Tetragonal Ru3CuAl2 from first principles

This crystal was derived from Rh3CuAl2 (P4/mmm) by replacing Rh by Ru.

How was it computed?
Structure relaxed by r2SCAN in a DFT program. Relaxed separately: the hybrid HSE06.

Computing times, on virtual CPUs of a shared AMD EPYC server
Method | k-points | One run
r2SCAN | 13×13×4 | 41 s on 1 CPU
r2SCAN (second run) | 13×13×4 | 27 s on 1 CPU
HSE06 | 11×11×3 | 36 s on 4 CPUs
HSEsol+SOC | 11×11×3 | 2 min on 12 CPUs
One run is the wall time to compute the 6-atom cell from scratch, at fixed geometry with those k-points, plus any analysis of its bands, orbitals and charges, which differs between methods.

The plasma energy is the unscreened one, from the bands' slopes on the Fermi surface, which was sampled on a fine grid of its own, and not on the k-mesh. It is not the plasmon's energy, which is shifted by transitions between bands. Among metals that have been measured, Drude fits to optical data mostly come within 10% of such values for simple and noble metals. They are up to about 40% lower for transition metals and their compounds, and lower still for strongly correlated ones. The mean over directions is a root mean square. The product ρλ of resistivity and mean free path follows from the Fermi surface alone, which was sampled on a fine grid of its own, and not on the k-mesh. It assumes one mean free path λ for all electrons, and gives neither ρ nor λ by itself. The smaller it is, the less resistivity a thin film's or wire's surfaces add. As a guide to real films it is rough: among metals that have been measured, fits to resistivity against thickness match it for some, and are larger for most, at times tenfold. The mean over directions is a harmonic one, and can be far from the value in any one direction: here the values in the basal plane and along c differ by a factor of up to 1.7. HSE06 tends to make a metal's bands too wide and its moments too large, so a GGA is often nearer to measurement.

Where are the atoms?
data_Ru3CuAl2
_symmetry_space_group_name_H-M 'P4/mmm'
_symmetry_Int_Tables_number 123
_cell_length_a 2.962
_cell_length_b 2.962
_cell_length_c 8.936
_cell_angle_alpha 90
_cell_angle_beta 90
_cell_angle_gamma 90
loop_
_atom_site_label
_atom_site_fract_x
_atom_site_fract_y
_atom_site_fract_z
Al1 0.5 0.5 0.1661
Cu1 0.5 0.5 0.5
Ru1 0 0 0
Ru2 0 0 0.3341

What does the calculation predict?
Method | Formation energy (eV/atom) | Volume per atom (Å³) | Drude plasma energy (mean over directions), in eV | Resistivity times mean free path, ρλ (mean over directions), in 10⁻¹⁶ Ω m²
r2SCAN | −0.297 | 13.06 | 6.12 | 6.10
HSE06 | −0.309 | 12.97 | n/a | n/a

It has no band gap in r2SCAN, and the states at the Fermi level are mainly Ru d. It has none in HSE06 or HSEsol+SOC either.

What is known of its stability?
At 0 K, PBEsol in a DFT program finds an imaginary vibration in a supercell of 192 atoms, which may only come from too few k-points, though HSE06 finds no imaginary vibration at the zone centre.